Relaxed structures: Pt3Te4

Films of Pt3Te4 with (11-20) faces were cut to different thicknesses. Each has the bulk's composition, and bare surfaces. The in-plane lattice was held at the bulk's, and all atoms relaxed.

The (11-20) surface of Pt3Te4 (R-3m), 4.0 Å film, relaxed in r2SCAN (VASP):
14
Lattice="12.5199 0.1027 0 -1.3388 6.8113 0 0 0 14.9969" pbc="T T F"
Te 8.155 1.547 6.411
Te 3.026 5.367 6.411
Te 1.389 2.105 6.819
Te 9.792 4.809 6.819
Pt 5.215 0.858 6.875
Pt 5.966 6.056 6.875
Pt 0 0 7.309
Pt -0.669 3.406 7.688
Pt 6.635 2.651 8.122
Pt 4.546 4.263 8.122
Te 10.461 1.403 8.178
Te 0.72 5.511 8.178
Te 3.695 1.961 8.586
Te 7.486 4.953 8.586

The (11-20) surface of Pt3Te4 (R-3m), 4.0 Å film, relaxed in PBEsol (VASP):
14
Lattice="11.9559 0 0 -1.3341 6.7877 0 0 0 14.9969" pbc="T T F"
Te 7.709 1.532 6.244
Te 2.913 5.256 6.244
Pt 4.935 0.787 6.886
Te 1.417 2.08 6.885
Te 9.205 4.707 6.885
Pt 5.687 6.001 6.886
Pt 0 0 7.29
Pt -0.667 3.394 7.706
Te 9.872 1.314 8.112
Pt 6.354 2.607 8.11
Pt 4.268 4.181 8.11
Te 0.75 5.474 8.112
Te 3.58 1.862 8.753
Te 7.042 4.926 8.753

The (11-20) surface of Pt3Te4 (R-3m), 6.0 Å film, relaxed in r2SCAN (VASP):
21
Lattice="12.5199 0.1027 0 -1.3388 6.8113 0 0 0 16.9939" pbc="T T F"
Te 7.789 0.193 6.172
Te 3.392 6.721 6.172
Te 1.014 1.472 6.494
Te 10.167 5.442 6.494
Pt 6.389 2.384 6.676
Pt 4.792 4.53 6.676
Pt -0.669 3.406 6.85
Pt 0 0 8.497
Pt 5.209 0.918 8.497
Te 10.601 1.937 8.497
Te 3.623 3.077 8.497
Te 7.559 3.836 8.497
Te 0.58 4.977 8.497
Pt 5.972 5.996 8.497
Pt -0.669 3.406 10.144
Pt 6.389 2.384 10.318
Pt 4.792 4.53 10.318
Te 1.014 1.472 10.5
Te 10.167 5.442 10.5
Te 7.789 0.193 10.822
Te 3.392 6.721 10.822

The (11-20) surface of Pt3Te4 (R-3m), 6.0 Å film, relaxed in PBEsol (VASP):
21
Lattice="11.9559 0 0 -1.3341 6.7877 0 0 0 16.9939" pbc="T T F"
Te 7.642 0.233 6.278
Te 2.979 6.555 6.278
Te 1.036 1.478 6.535
Te 9.586 5.31 6.535
Pt 6.057 2.306 6.659
Pt 4.564 4.482 6.659
Pt -0.667 3.394 6.859
Pt 0 0 8.497
Pt 4.957 0.859 8.497
Te 10.011 1.819 8.497
Te 3.39 3.018 8.497
Te 7.231 3.77 8.497
Te 0.61 4.968 8.497
Pt 5.665 5.929 8.497
Pt -0.667 3.394 10.135
Pt 6.057 2.306 10.335
Pt 4.564 4.482 10.335
Te 1.036 1.478 10.458
Te 9.586 5.31 10.458
Te 7.642 0.233 10.715
Te 2.979 6.555 10.715

The (11-20) surface of Pt3Te4 (R-3m), 8.0 Å film, relaxed in r2SCAN (VASP):
28
Lattice="12.5199 0.1027 0 -1.3388 6.8113 0 0 0 18.9908" pbc="T T F"
Te 7.876 0.199 6.322
Te 3.305 6.715 6.322
Te 0.859 1.36 6.391
Te 10.322 5.554 6.391
Pt 6.174 2.17 6.591
Pt 5.007 4.744 6.591
Pt -0.669 3.406 6.765
Te 3.703 3.079 8.219
Te 7.478 3.835 8.219
Te 10.656 2.021 8.529
Te 0.525 4.893 8.529
Pt 0 0 8.567
Pt 5.246 0.943 8.71
Pt 5.936 5.971 8.71
Pt 6.605 2.565 10.281
Pt 4.576 4.349 10.281
Pt -0.669 3.406 10.423
Te 1.194 1.488 10.462
Te 9.987 5.426 10.462
Te 8.147 0.429 10.771
Te 3.034 6.485 10.771
Pt 0 0 12.226
Pt 5.677 1.338 12.399
Pt 5.505 5.576 12.399
Te 10.992 2.148 12.6
Te 0.189 4.766 12.6
Te 3.974 3.31 12.669
Te 7.207 3.604 12.669

The (11-20) surface of Pt3Te4 (R-3m), 8.0 Å film, relaxed in PBEsol (VASP):
28
Lattice="11.9559 0 0 -1.3341 6.7877 0 0 0 18.9908" pbc="T T F"
Te 7.592 0.164 6.374
Te 0.871 1.353 6.44
Te 9.75 5.434 6.44
Te 3.029 6.624 6.374
Pt 5.872 2.12 6.597
Pt 4.75 4.668 6.597
Pt -0.667 3.394 6.778
Te 3.453 2.997 8.201
Te 7.169 3.791 8.201
Te 10.087 1.905 8.536
Te 0.535 4.883 8.536
Pt 0 0 8.587
Pt 4.975 0.877 8.727
Pt 5.647 5.911 8.727
Pt 6.314 2.517 10.264
Pt 4.308 4.271 10.264
Pt -0.667 3.394 10.403
Te 1.202 1.489 10.455
Te 9.42 5.299 10.455
Te 7.836 0.397 10.79
Te 2.786 6.391 10.79
Pt 0 0 12.213
Pt 5.417 1.274 12.394
Pt 5.205 5.514 12.394
Te 10.417 2.041 12.551
Te 3.696 3.23 12.617
Te 6.925 3.558 12.617
Te 0.204 4.747 12.551

The (11-20) surface of Pt3Te4 (R-3m), 10.0 Å film, relaxed in r2SCAN (VASP):
35
Lattice="12.5199 0.1027 0 -1.3388 6.8113 0 0 0 20.9877" pbc="T T F"
Te 7.782 0.102 6.179
Te 3.399 6.812 6.179
Te 0.909 1.384 6.406
Te 10.272 5.53 6.406
Pt 6.355 2.301 6.653
Pt -0.669 3.406 6.737
Pt 4.827 4.613 6.653
Te 3.66 3.125 8.417
Te 7.521 3.789 8.417
Pt 0 0 8.536
Te 10.677 2.045 8.512
Te 0.504 4.869 8.512
Pt 5.24 0.993 8.614
Pt 5.941 5.921 8.614
Te 8.242 0.498 10.494
Te 1.14 1.418 10.494
Pt 6.517 2.457 10.494
Pt -0.669 3.406 10.494
Pt 4.664 4.457 10.494
Te 10.042 5.496 10.494
Te 2.939 6.416 10.494
Pt 5.24 0.993 12.373
Pt 5.941 5.921 12.373
Pt 0 0 12.452
Te 10.677 2.045 12.476
Te 0.504 4.869 12.476
Te 3.66 3.125 12.57
Te 7.521 3.789 12.57
Pt 6.355 2.301 14.335
Pt -0.669 3.406 14.251
Pt 4.827 4.613 14.335
Te 0.909 1.384 14.582
Te 10.272 5.53 14.582
Te 7.782 0.102 14.809
Te 3.399 6.812 14.809

The (11-20) surface of Pt3Te4 (R-3m), 10.0 Å film, relaxed in PBEsol (VASP):
35
Lattice="11.9559 0 0 -1.3341 6.7877 0 0 0 20.9877" pbc="T T F"
Te 7.549 0.068 6.277
Te 3.073 6.72 6.277
Te 0.939 1.377 6.463
Te 9.683 5.41 6.463
Pt 6.025 2.213 6.642
Pt 4.597 4.574 6.642
Pt -0.667 3.394 6.733
Te 3.411 3.056 8.381
Te 7.211 3.732 8.381
Pt 0 0 8.548
Te 10.121 1.937 8.515
Te 0.501 4.85 8.515
Pt 4.976 0.932 8.644
Pt 5.645 5.856 8.644
Te 7.944 0.483 10.494
Te 1.126 1.413 10.494
Pt 6.229 2.431 10.494
Pt -0.667 3.394 10.494
Pt 4.393 4.357 10.494
Te 9.496 5.375 10.494
Te 2.678 6.304 10.494
Pt 4.976 0.932 12.344
Pt 5.645 5.856 12.344
Pt 0 0 12.44
Te 10.121 1.937 12.472
Te 0.501 4.85 12.472
Te 3.411 3.056 12.607
Te 7.211 3.732 12.607
Pt 6.025 2.213 14.346
Pt -0.667 3.394 14.254
Pt 4.597 4.574 14.346
Te 0.939 1.377 14.524
Te 9.683 5.41 14.524
Te 7.549 0.068 14.711
Te 3.073 6.72 14.711
